Relaxed structures: Ba2In2O5

One point defect at a time was put into Ba2In2O5: In vacancy (6-fold site); In vacancy (4-fold site); Ba vacancy. The perfect cell has 36 atoms. Its lattice was held, and the atoms relaxed.

Ba2In2O5 (Pmm2), relaxed in r2SCAN:
{"group": "Pmm2", "cell": {"a": 4.12, "b": 8.627, "c": 4.252}, "sites": [["Ba", "2g", 0, 0.2176, 0.0026], ["In", "1c", 0.5, 0, 0.5121], ["In", "1d", 0.5, 0.5, 0.4301], ["O", "1a", 0, 0, 0.4968], ["O", "1b", 0, 0.5, 0.2395], ["O", "1c", 0.5, 0, 0.0121], ["O", "2h", 0.5, 0.2723, 0.555]]}

Ba2In2O5 (Pmm2), relaxed in r2SCAN+D4:
{"group": "Pmm2", "cell": {"a": 4.113, "b": 8.608, "c": 4.24}, "sites": [["Ba", "2g", 0, 0.2177, 0.0023], ["In", "1c", 0.5, 0, 0.512], ["In", "1d", 0.5, 0.5, 0.4302], ["O", "1a", 0, 0, 0.4964], ["O", "1b", 0, 0.5, 0.2392], ["O", "1c", 0.5, 0, 0.0121], ["O", "2h", 0.5, 0.2722, 0.5557]]}

A neutral In vacancy (6-fold site) in Ba2In2O5 (Pmm2), 36-atom cell, spin-polarized, relaxed in r2SCAN:
{"group": "Amm2", "cell": {"a": 8.627, "b": 16.481, "c": 8.504}, "sites": [["Ba", "8f", 0.2184, 0.1203, 0.111], ["Ba", "8f", 0.2185, 0.1184, 0.6378], ["In", "2a", 0, 0, 0.3754], ["In", "2b", 0.5, 0, 0.3367], ["In", "2b", 0.5, 0, 0.8492], ["In", "4d", 0, 0.2443, 0.3881], ["In", "4e", 0.5, 0.2456, 0.3406], ["O", "2a", 0, 0, 0.1339], ["O", "2a", 0, 0, 0.6154], ["O", "4c", 0.2743, 0, 0.4027], ["O", "4c", 0.2789, 0, 0.9002], ["O", "4d", 0, 0.1229, 0.363], ["O", "4d", 0, 0.131, 0.8691], ["O", "4d", 0, 0.2435, 0.6395], ["O", "4e", 0.5, 0.1234, 0.2361], ["O", "4e", 0.5, 0.1308, 0.7522], ["O", "8f", 0.271, 0.2463, 0.4105]]}

A neutral In vacancy (6-fold site) in Ba2In2O5 (Pmm2), 36-atom cell, spin-polarized, relaxed in PBEsol (doubtful):
{"group": "Amm2", "cell": {"a": 8.548, "b": 16.426, "c": 8.485}, "sites": [["Ba", "8f", 0.2139, 0.1192, 0.8585], ["Ba", "8f", 0.2146, 0.1196, 0.3905], ["In", "2a", 0, 0, 0.1315], ["In", "2b", 0.5, 0, 0.089], ["In", "2b", 0.5, 0, 0.5976], ["In", "4d", 0, 0.2471, 0.1314], ["In", "4e", 0.5, 0.2443, 0.0873], ["O", "2a", 0, 0, 0.3712], ["O", "2a", 0, 0, 0.8929], ["O", "4c", 0.2744, 0, 0.1634], ["O", "4c", 0.2764, 0, 0.647], ["O", "4d", 0, 0.1249, 0.1201], ["O", "4d", 0, 0.1297, 0.6229], ["O", "4d", 0, 0.2497, 0.3817], ["O", "4e", 0.5, 0.1218, 0.9805], ["O", "4e", 0.5, 0.1309, 0.4967], ["O", "8f", 0.2717, 0.2474, 0.1602]]}

A neutral In vacancy (6-fold site) in Ba2In2O5 (Pmm2), 36-atom cell, spin-polarized, relaxed in r2SCAN+D4:
{"group": "Amm2", "cell": {"a": 8.608, "b": 16.451, "c": 8.48}, "sites": [["Ba", "8f", 0.2183, 0.1202, 0.111], ["Ba", "8f", 0.2186, 0.1184, 0.6375], ["In", "2a", 0, 0, 0.3751], ["In", "2b", 0.5, 0, 0.3366], ["In", "2b", 0.5, 0, 0.8497], ["In", "4d", 0, 0.2445, 0.3883], ["In", "4e", 0.5, 0.2457, 0.3408], ["O", "2a", 0, 0, 0.1331], ["O", "2a", 0, 0, 0.6157], ["O", "4c", 0.2739, 0, 0.4024], ["O", "4c", 0.2784, 0, 0.9003], ["O", "4d", 0, 0.1229, 0.3631], ["O", "4d", 0, 0.1306, 0.8687], ["O", "4d", 0, 0.2435, 0.6397], ["O", "4e", 0.5, 0.1234, 0.236], ["O", "4e", 0.5, 0.1307, 0.752], ["O", "8f", 0.2708, 0.2463, 0.4109]]}

A neutral In vacancy (4-fold site) in Ba2In2O5 (Pmm2), 36-atom cell, spin-polarized, relaxed in r2SCAN (doubtful: a reported test of magnetic order or of stability may not show what is said of it):
{"group": "Amm2", "cell": {"a": 8.627, "b": 16.481, "c": 8.504}, "sites": [["Ba", "8f", 0.2228, 0.1299, 0.1333], ["Ba", "8f", 0.229, 0.1288, 0.6379], ["In", "2a", 0, 0, 0.394], ["In", "2a", 0, 0, 0.8947], ["In", "2b", 0.5, 0, 0.3656], ["In", "4d", 0, 0.2498, 0.3859], ["In", "4e", 0.5, 0.2324, 0.3682], ["O", "2a", 0, 0, 0.1437], ["O", "2a", 0, 0, 0.6466], ["O", "4c", 0.2557, 0, 0.8711], ["O", "4c", 0.2684, 0, 0.428], ["O", "4d", 0, 0.1246, 0.3841], ["O", "4d", 0, 0.1248, 0.8878], ["O", "4d", 0, 0.2496, 0.6359], ["O", "4e", 0.5, 0.1143, 0.262], ["O", "4e", 0.5, 0.2113, 0.6278], ["O", "8f", 0.2607, 0.2456, 0.8851]]}

A neutral In vacancy (4-fold site) in Ba2In2O5 (Pmm2), 36-atom cell, spin-polarized, relaxed in PBEsol (doubtful: a reported test of magnetic order or of stability may not show what is said of it):
{"group": "Amm2", "cell": {"a": 8.548, "b": 16.426, "c": 8.485}, "sites": [["Ba", "8f", 0.2235, 0.1268, 0.8744], ["Ba", "8f", 0.2276, 0.1256, 0.3937], ["In", "2a", 0, 0, 0.1426], ["In", "2a", 0, 0, 0.64], ["In", "2b", 0.5, 0, 0.1132], ["In", "4d", 0, 0.2484, 0.1342], ["In", "4e", 0.5, 0.2306, 0.1172], ["O", "2a", 0, 0, 0.3887], ["O", "2a", 0, 0, 0.8948], ["O", "4c", 0.2467, 0, 0.6431], ["O", "4c", 0.2711, 0, 0.1866], ["O", "4d", 0, 0.1243, 0.1297], ["O", "4d", 0, 0.1263, 0.6318], ["O", "4d", 0, 0.249, 0.3841], ["O", "4e", 0.5, 0.1141, 0.0053], ["O", "4e", 0.5, 0.208, 0.3778], ["O", "8f", 0.2619, 0.2426, 0.6377]]}

A neutral In vacancy (4-fold site) in Ba2In2O5 (Pmm2), 36-atom cell, spin-polarized, relaxed in r2SCAN+D4 (doubtful: a reported test of magnetic order or of stability may not show what is said of it):
{"group": "Amm2", "cell": {"a": 8.608, "b": 16.451, "c": 8.48}, "sites": [["Ba", "8f", 0.2232, 0.1297, 0.1329], ["Ba", "8f", 0.2294, 0.1287, 0.638], ["In", "2a", 0, 0, 0.394], ["In", "2a", 0, 0, 0.8945], ["In", "2b", 0.5, 0, 0.3656], ["In", "4d", 0, 0.2498, 0.3858], ["In", "4e", 0.5, 0.2326, 0.3684], ["O", "2a", 0, 0, 0.1436], ["O", "2a", 0, 0, 0.6466], ["O", "4c", 0.2566, 0, 0.8721], ["O", "4c", 0.2682, 0, 0.4279], ["O", "4d", 0, 0.1246, 0.384], ["O", "4d", 0, 0.1247, 0.8874], ["O", "4d", 0, 0.2496, 0.6358], ["O", "4e", 0.5, 0.1144, 0.2618], ["O", "4e", 0.5, 0.2109, 0.628], ["O", "8f", 0.2605, 0.2453, 0.8854]]}

A neutral Ba vacancy in Ba2In2O5 (Pmm2), 36-atom cell, spin-polarized, relaxed in r2SCAN:
35
Lattice="0 0 -8.5044 0 -8.627 0 -8.2405 0 -4.2522" pbc="T T T"
O -6.163 -2.381 -10.873
In -6.204 -8.505 -10.706
O -5.995 -6.324 -10.596
O -4.108 -0.029 -10.62
In -6.189 -4.333 -10.358
O -4.06 -4.296 -9.523
O -2.138 -0.062 -8.552
O -6.162 -0.012 -8.554
Ba -4.095 -6.712 -8.522
Ba -4.14 -1.886 -8.5
Ba 0 -1.786 -8.502
O -6.111 -6.281 -6.762
O -6.211 -2.38 -6.607
O -2.078 -2.381 -6.621
In -2.037 -8.505 -6.454
In -6.213 -8.481 -6.395
O -4.133 -0.029 -6.368
O -2.245 -6.324 -6.343
O 0 -0.101 -6.263
In -6.178 -4.366 -6.077
In -2.052 -4.333 -6.106
O -4.18 -4.296 -5.271
O 0 -4.332 -5.319
Ba -4.145 -6.712 -4.27
Ba 0 -6.713 -4.289
Ba 0 -1.916 -4.26
O -6.102 -0.062 -4.3
O -2.078 -0.012 -4.301
Ba -4.101 -1.886 -4.248
O -2.13 -6.281 -2.51
O -2.03 -2.38 -2.355
O 0 -0.12 -2.222
In -2.027 -8.481 -2.143
In -2.062 -4.366 -1.824
O 0 -4.217 -1.196

A neutral Ba vacancy in Ba2In2O5 (Pmm2), 36-atom cell, spin-polarized, relaxed in PBEsol:
35
Lattice="0 0 -8.4846 0 -8.5481 0 -8.2128 0 -4.2423" pbc="T T T"
O -6.136 -2.339 -10.863
In -6.18 -8.44 -10.682
O -5.938 -6.266 -10.567
O -4.095 -0.035 -10.581
In -6.168 -4.285 -10.341
O -4.015 -4.254 -9.5
Ba -4.094 -6.643 -8.499
Ba -4.133 -1.877 -8.471
Ba 0 -1.769 -8.482
O -2.15 -0.065 -8.533
O -6.141 -0.016 -8.537
O -6.111 -6.22 -6.797
O -6.17 -2.347 -6.649
O -2.077 -2.339 -6.62
In -6.19 -8.408 -6.383
In -2.033 -8.44 -6.44
O -2.274 -6.266 -6.325
O -4.118 -0.035 -6.339
O 0 -0.109 -6.226
In -2.045 -4.285 -6.099
In -6.223 -4.321 -6.043
O -4.198 -4.254 -5.258
O 0 -4.293 -5.296
Ba 0 -6.661 -4.285
Ba -4.118 -6.643 -4.256
O -6.063 -0.065 -4.291
O -2.071 -0.016 -4.295
Ba -4.08 -1.877 -4.228
Ba 0 -1.9 -4.239
O -2.102 -6.22 -2.555
O -2.042 -2.347 -2.406
O 0 -0.155 -2.208
In -2.023 -8.408 -2.141
In -1.99 -4.321 -1.801
O 0 -4.155 -1.065

A neutral Ba vacancy in Ba2In2O5 (Pmm2), 36-atom cell, spin-polarized, relaxed in r2SCAN+D4:
35
Lattice="0 0 -8.4796 0 -8.6083 0 -8.2255 0 -4.2398" pbc="T T T"
O -6.151 -2.369 -10.839
In -6.192 -8.489 -10.675
O -5.986 -6.31 -10.57
O -4.101 -0.028 -10.588
In -6.178 -4.322 -10.334
O -4.048 -4.286 -9.504
Ba -4.087 -6.692 -8.496
Ba -4.134 -1.889 -8.474
Ba 0 -1.789 -8.479
O -2.135 -0.061 -8.528
O -6.151 -0.013 -8.53
O -6.102 -6.268 -6.748
O -6.196 -2.372 -6.592
O -2.074 -2.369 -6.599
In -6.201 -8.463 -6.378
In -2.034 -8.489 -6.435
O -2.24 -6.31 -6.33
O -4.125 -0.028 -6.348
O 0 -0.099 -6.244
In -6.186 -4.357 -6.051
In -2.047 -4.322 -6.094
O -4.178 -4.286 -5.264
O 0 -4.32 -5.304
Ba -4.139 -6.692 -4.256
Ba 0 -6.696 -4.278
O -6.09 -0.061 -4.288
O -2.074 -0.013 -4.29
Ba -4.092 -1.889 -4.234
Ba 0 -1.915 -4.246
O -2.123 -6.268 -2.509
O -2.03 -2.372 -2.353
O 0 -0.12 -2.214
In -2.025 -8.463 -2.138
In -2.039 -4.357 -1.811
O 0 -4.214 -1.153
